Ba2YZn4O8 (Cmmm)

This crystal was built from Ba2YCu4O8 (Cmmm) by replacing Cu by Zn.

The geometry is from PBE (420 eV cutoff) under symmetry constraints. Values from the machine-learned potential MACE-MPA-0 follow a separate relaxation.

Computing times, on virtual CPUs of a shared Intel Xeon (Granite Rapids) server
Method | k-points | One run
PBE | 8×8×8 | 65 s on 2 CPUs
r2SCAN | 8×8×8 | 3.7 min on 2 CPUs
MACE-MPA-0 | n/a | under 1 s on 1 CPU
One run is the wall time to compute the 15-atom cell from scratch, at fixed geometry with those k-points, plus any analysis of its bands, orbitals and charges, which differs between methods.

A machine-learned potential finds that this structure, once disturbed, distorts and gains at least 51 meV per atom. The density of states is a broadened average over interpolated bands, and can be 20% or more from the value at the Fermi level itself. The orbitals' densities at the program's own Fermi level add up to more than the PBE density of states. Two such values in three are over 10% too low, and some by half. A review of the runs doubts the density of states, as the average over energy may be far from the value at the Fermi level itself, and can even change the other way.

The crystal is orthorhombic (Cmmm). Its primitive cell in fractional coordinates:
a, b, c = 3.868, 4.075, 13.832 Å; α, β, γ = 81.53°, 90°, 90°
O 0 0.1425 0.715
O 0 0.8575 0.285
O 0 0.5525 0.8949
O 0 0.4475 0.1051
O 0.5 0.0511 0.8978
O 0.5 0.9489 0.1022
O 0 0.7165 0.5671
O 0 0.2835 0.4329
Zn 0 0.0668 0.8664
Zn 0 0.9332 0.1336
Zn 0 0.2126 0.5747
Zn 0 0.7874 0.4253
Y 0.5 0.5 0
Ba 0.5 0.3652 0.2695
Ba 0.5 0.6348 0.7305

Method | Formation energy (eV/atom) | Volume per atom (Å³) | Density of states within 0.4 eV of E_F (states/eV per atom)
PBE | −1.957 | 14.38 | 0.21
MACE-MPA-0 | n/a | 14.53 | n/a

It has no band gap in PBE, and the states at the Fermi level are mainly O p and Zn d.

At 0 K, MACE-MPA-0 finds it unstable, with imaginary vibration at the zone centre (down to 123i cm⁻¹).